SrSn2S3 (I4/mmm)

SrSn2S3 was built from CaSn2S3 (I4/mmm) by replacing Ca by Sr.

HSE06: hybrid DFT (VASP), gave the structure
r2SCAN: meta-GGA DFT (VASP), relaxed for itself
PET-OMAD-S: machine-learned potential, relaxed for itself
PBEsol: plane-wave DFT (VASP), relaxed for itself

Computing times, on virtual CPUs of a shared AMD EPYC server
Method | k-points | One run
HSE06 (VASP) | 3×3×3 | not given
PBEsol (VASP) | 7×7×7 | not given
r2SCAN (VASP) | 7×7×7 | not given
MS2 (GPAW) | 7×7×7 | 16 min on 8 CPUs
PET-OMAD-S | n/a | under 1 s on 1 CPU
One run is the wall time to compute the 6-atom cell from scratch, at fixed geometry with those k-points, plus any analysis of its bands, orbitals and charges, which differs between methods. Semilocal runs correct the energies, forces and stresses of HSE06 (VASP) for a coarse k-mesh, and a single run's time leaves them out.

A machine-learned potential finds that this structure, once disturbed, distorts and gains at least 13 meV per atom. In a related crystal, the band gap still moved on a denser k-mesh. The formation energy's elemental references include the S8 molecule. Optical values are for the mean permittivity over polarisations, from direct transitions, broadened by 0.1 eV or more, and lack excitons, local fields and phonons. They have a k-mesh of their own (12×12×12), which can leave them a few per cent off. For HSE06 they come from its own bands, often on a coarser mesh. The onset of absorption is not the band gap. In tests on known crystals, it was typically 23% too low in PBEsol and 8% too low in r2SCAN, but 9% too high with the hybrid HSE06. The HSE06 k-mesh is coarse, which can put its gap about 0.1 eV off. A review of the runs doubts the onset of strong absorption (10 per μm) from HSE06 (VASP), as the k-mesh, or the interpolation on it, may be too coarse.

The crystal is tetragonal (I4/mmm). Its primitive cell in extended XYZ format, in Å:
6
Lattice="0 -4.1611 0 -4.1611 0 0 2.0805 -2.0805 -8.8682" pbc="T T T"
S -2.081 -2.081 0
S -2.081 -2.081 -5.849
S 0 -4.161 -3.02
Sr 0 0 0
Sn -2.081 -2.081 -2.994
Sn 0 -4.161 -5.874

Sr has 6 S at 2.94 to 3.02 Å; Sn has 6 S at 2.85 to 2.99 Å.

At 0 K, PBEsol finds it unstable, with imaginary vibration at the zone centre (down to 47i cm⁻¹).

Property | HSE06 | r2SCAN | PET-OMAD-S | PBEsol
Band gap (eV) | 0.52 | 0.40 | n/a | 0.09
Formation energy (eV/atom) | −0.983 | −1.076 | −1.036 | −1.024
Volume per atom (Å³) | 25.59 | 25.72 | 24.76 | 24.82
Onset of strong absorption (10 per μm), in eV | 1.17 | 1.38 | n/a | 1.10
Reflectance at 589 nm (%) | 42.9 | 44.3 | n/a | 47.0
Refractive index at 589 nm | 4.61 | 4.01 | n/a | 3.91

In HSE06 the gap is direct.